Relaxed structures: WMoCuAl5

In WMoCuAl5, one Cu atom in 4 was replaced by Co, Ni or Pt. All runs used one cell of 32 atoms, in which the atoms and the lattice relaxed.

WMoCuAl5 (P4/mmm), relaxed in r2SCAN (VASP):
{"group": "P4/mmm", "cell": {"a": 3.762, "c": 8.176}, "sites": [["Al", "1c", 0.5, 0.5, 0], ["Al", "4i", 0, 0.5, 0.2613], ["Cu", "1b", 0, 0, 0.5], ["Mo", "1d", 0.5, 0.5, 0.5], ["W", "1a", 0, 0, 0]]}

Co substituting for Cu in WMoCuAl5 (P4/mmm), 1 in 4, spin-polarized, relaxed in PBE (VASP):
{"group": "I4/mmm", "cell": {"a": 7.566, "c": 16.498}, "sites": [["Al", "8f", 0.25, 0.25, 0.25], ["Al", "16n", 0, 0.2489, 0.1201], ["Al", "16n", 0, 0.2507, 0.3809], ["Co", "2a", 0, 0, 0], ["Cu", "2b", 0, 0, 0.5], ["Cu", "4c", 0, 0.5, 0], ["Mo", "8h", 0.2466, 0.2466, 0], ["W", "4d", 0, 0.5, 0.25], ["W", "4e", 0, 0, 0.2507]]}

Ni substituting for Cu in WMoCuAl5 (P4/mmm), 1 in 4, relaxed in PBE (VASP):
{"group": "I4/mmm", "cell": {"a": 7.564, "c": 16.494}, "sites": [["Al", "8f", 0.25, 0.25, 0.25], ["Al", "16n", 0, 0.2477, 0.1184], ["Al", "16n", 0, 0.2509, 0.3803], ["Cu", "2b", 0, 0, 0.5], ["Cu", "4c", 0, 0.5, 0], ["Mo", "8h", 0.2495, 0.2495, 0.5], ["Ni", "2a", 0, 0, 0], ["W", "4d", 0, 0.5, 0.25], ["W", "4e", 0, 0, 0.25]]}

Pt substituting for Cu in WMoCuAl5 (P4/mmm), 1 in 4, relaxed in PBE (VASP):
{"group": "I4/mmm", "cell": {"a": 7.611, "c": 16.491}, "sites": [["Al", "8f", 0.25, 0.25, 0.25], ["Al", "16n", 0, 0.2501, 0.3792], ["Al", "16n", 0, 0.2501, 0.1181], ["Cu", "2b", 0, 0, 0.5], ["Cu", "4c", 0, 0.5, 0], ["Mo", "8h", 0.2412, 0.2412, 0.5], ["Pt", "2a", 0, 0, 0], ["W", "4d", 0, 0.5, 0.25], ["W", "4e", 0, 0, 0.2483]]}

Pt substituting for Cu in WMoCuAl5 (P4/mmm), 1 in 4, relaxed in r2SCAN (VASP):
{"group": "I4/mmm", "cell": {"a": 7.559, "c": 16.37}, "sites": [["Al", "8f", 0.25, 0.25, 0.25], ["Al", "16n", 0, 0.2501, 0.1184], ["Al", "16n", 0, 0.2501, 0.3792], ["Cu", "2b", 0, 0, 0.5], ["Cu", "4c", 0, 0.5, 0], ["Mo", "8h", 0.2415, 0.2415, 0.5], ["Pt", "2a", 0, 0, 0], ["W", "4d", 0, 0.5, 0.25], ["W", "4e", 0, 0, 0.2485]]}
